Crystal record: FeCoB (Ima2)

The starting structure is that of Fe2B (I4/mcm), with 1/2 of the Fe replaced by Co in one ordered arrangement.

PBEsol: plane-wave DFT (VASP), gave the structure
MACE-MPA-0: machine-learned potential, relaxed for itself

Computing times, on virtual CPUs of a shared server
Method | k-points | One run
PBEsol (VASP) | 12×12×12 | 3.5 min on 4 CPUs
MACE-MPA-0 | n/a | under 1 s on 1 CPU
One run is the wall time to compute the 6-atom cell from scratch, at fixed geometry with those k-points, plus any analysis of its bands, orbitals and charges, which differs between methods.

The density of states is a broadened average over interpolated bands, and can be 20% or more from the value at the Fermi level itself. Bulk FeCoB was computed with parallel spins. At its relaxed geometry under PBEsol, the lower of two antiparallel starts ends about 75 meV per magnetic atom higher, and no other order was tried.

Property | PBEsol | MACE-MPA-0
Formation energy (eV/atom) | −0.353 | −0.305
Spin moment per atom (μB) | 0.96 | n/a
Volume per atom (Å³) | 8.54 | 8.79
Bulk modulus (GPa) | n/a | 239
Density of states at E_F (states/eV per atom) | 0.74 | n/a

It has no band gap in PBEsol, and the states at the Fermi level are mainly Fe d and Co d. In Quantum ESPRESSO, PBEsol gives a density of states at E_F of 0.67 states/eV per atom.

At 0 K, MACE-MPA-0 finds no imaginary vibration in a supercell of 48 atoms.

The crystal is orthorhombic (Ima2). Its primitive cell in fractional coordinates:
a, b, c = 4.082, 4.082, 4.082 Å; α, β, γ = 118.93°, 104.89°, 105.03°
B 0.2479 0.7479 0.5
B 0.2479 0.2479 0
Fe 0.7474 0.3352 0.9122
Fe 0.423 0.8352 0.0878
Co 0.0808 0.1669 0.4139
Co 0.7529 0.6669 0.5861